Crystal record: CaZrO3 (P4/mbm)

The starting structure is a calculated one from the Alexandria database (agm002171035).

VASP relaxed the cell in HSE06, with PBE PAW potentials (O, Ca_sv, Zr_sv), a 520 eV cutoff, Gaussian smearing of 0.02 eV, 25% exact exchange screened at 0.2 1/Å, and energies, forces and stresses corrected to twice the k-points along each axis by r2SCAN's change. That geometry also served for RPA@r2SCAN (VASP). A copy was also relaxed with r2SCAN (VASP).

Computing times, on virtual CPUs of a shared AMD EPYC server
Method | k-points | One run
HSE06 (VASP) | 3×3×3 | 7.2 min on 8 CPUs
r2SCAN (VASP) | 5×5×6 | 3.5 min on 1 CPU
mBJ (VASP) | 5×5×6 | 3.9 min on 1 CPU
TASK (VASP) | 5×5×6 | 15 min on 1 CPU
N12-SX (VASP) | 3×3×4 | 4.1 min on 16 CPUs
RPA@r2SCAN (VASP) | n/a | 1.9 h on 16 CPUs
HSE06+BSE (VASP) | 5×5×6 | 15 min on 16 CPUs
One run is the wall time to compute the 10-atom cell from scratch, at fixed geometry with those k-points, plus any analysis of its bands, orbitals and charges, which differs between methods. Semilocal runs correct the energies, forces and stresses of HSE06 (VASP) for a coarse k-mesh, and a single run's time leaves them out. The time of a method with +BSE in its name includes its semilocal bands and screening, but not the run whose gap it borrows. The RPA's time for a cell covers about twenty starts of its program, on the primitive cell and several k-meshes, which count as one run.

A machine-learned potential finds that this structure, once disturbed, distorts and gains at least 72 meV per atom. The RPA's numerical error is about 5 meV per atom in a crystal with a clear gap and 15 in one without, or at times three times that, so it doesn't resolve smaller differences. Optical values are for the mean permittivity over polarisations, from direct transitions, broadened by 0.1 eV or more, and lack excitons, local fields and phonons. They have a k-mesh of their own (12×12×14), which can leave them a few per cent off. For HSE06 they come from its own bands, often on a coarser mesh. The onset of absorption is not the band gap. In tests on known crystals, it was typically 23% too low in PBEsol and 8% too low in r2SCAN, but 9% too high with the hybrid HSE06. The HSE06 k-mesh is coarse, which can put its gap about 0.1 eV off.

The crystal is tetragonal (P4/mbm). Its primitive cell in fractional coordinates:
a, b, c = 5.658, 5.658, 4.116 Å; α, β, γ = 90°, 90°, 90°
O 0 0 0.5
O 0.5 0.5 0.5
O 0.1763 0.6763 0
O 0.8237 0.3237 0
O 0.3237 0.1763 0
O 0.6763 0.8237 0
Ca 0 0.5 0.5
Ca 0.5 0 0.5
Zr 0 0 0
Zr 0.5 0.5 0

Method | Band gap (eV) | Formation energy (eV/atom) | Volume per atom (Å³) | Onset of strong absorption (10 per μm), in eV
HSE06 | 4.89 | −3.403 | 13.18 | 5.85
r2SCAN | 3.82 | −3.568 | 13.24 | 4.76
RPA@r2SCAN | n/a | −3.499 | n/a | n/a

In HSE06 the conduction edge is mainly Zr d. Excitons were added by the Bethe-Salpeter equation (HSE06+BSE, in VASP), on r2SCAN bands moved rigidly to the gap of HSE06. The equation's k-mesh and limited bands can put its refractive index 5% off, or 10% near the absorption edge. HSE06's gap is often 1 to 3 eV too narrow in a wide-gap crystal, and about 1 eV in a thin film, which puts the excitons too low by as much, and an index up to 15% too high. In HSE06+BSE, the mean refractive index at 589 nm is 2.11.

A sample of this composition has been made, with a cell that fits Pnma (quoted by Alay-e-Abbas et al., 2017).

At 0 K, PBEsol in the program VASP finds it unstable, with imaginary vibration at the zone centre (down to 117i cm⁻¹).